Crystal record: Y4PtGa3 (Imm2)

The starting structure is a calculated one, made by putting other elements into a structure from the Materials Project or the Crystallography Open Database and relaxing it with the learned potential PET-OMat.

Our DFT code relaxed the cell in r2SCAN, with our DFT code's soft PAW datasets, plane waves to 500 eV, Gaussian smearing of 0.1 eV. A copy was also relaxed with the hybrid HSE06 (our DFT code), PBEsol (our DFT code) and the machine-learned potential PET-MAD-S 1.6.

Computing times, on virtual CPUs of a shared AMD EPYC server
Method | k-points | One run
r2SCAN (our DFT code) | 10×10×10 | 2 min on 2 CPUs
r2SCAN (VASP) | 10×10×10 | not given
PBEsol (our DFT code) | 10×10×10 | 3.1 min on 1 CPU
mBEEF (VASP) | 10×10×10 | not given
r2SCAN+SOC (our DFT code) | 10×10×10 | 2.8 min on 6 CPUs
HSE06 (our DFT code) | 8×8×8 | 67 s on 16 CPUs
PET-MAD-S 1.6 | n/a | under 1 s on 1 CPU
One run is the wall time to compute the 8-atom cell from scratch, at fixed geometry with those k-points, plus any analysis of its bands, orbitals and charges, which differs between methods.

HSE06 tends to make a metal's bands too wide and its moments too large, so a GGA is often nearer to measurement. The density of states is a broadened average over interpolated bands, and can be 20% or more from the value at the Fermi level itself. The k-mesh alone can make changes of about 3% in the density of states, so its trend here is hardly resolved.

The crystal is orthorhombic (Imm2). Its primitive cell in POSCAR format:
Y4PtGa3
1.0
-3.9648 0 0
0 4.3396 0
1.9824 -2.1698 -10.9011
Ga Y Pt
3 4 1
Direct
0.1429 0.1429 0.2859
0.7173 0.2173 0.4346
0.3892 0.8892 0.7784
0.9992 0.9992 0.9983
0.6063 0.6063 0.2126
0.8635 0.3635 0.7269
0.2491 0.7491 0.4982
0.469 0.469 0.938

At 0 K, PET-MAD-S 1.6 finds no imaginary vibration in a supercell of 32 atoms.

Method | Formation energy (eV/atom) | Volume per atom (Å³) | Bulk modulus (GPa) | Density of states at E_F (states/eV per atom)
r2SCAN | −0.911 | 23.44 | n/a | 0.61
HSE06 | −0.917 | 23.57 | n/a | 0.45
PBEsol | −0.820 | 22.71 | n/a | 0.75
PET-MAD-S 1.6 | −0.916 | 23.50 | 70 | n/a

It has no band gap in r2SCAN. It has none in HSE06 either.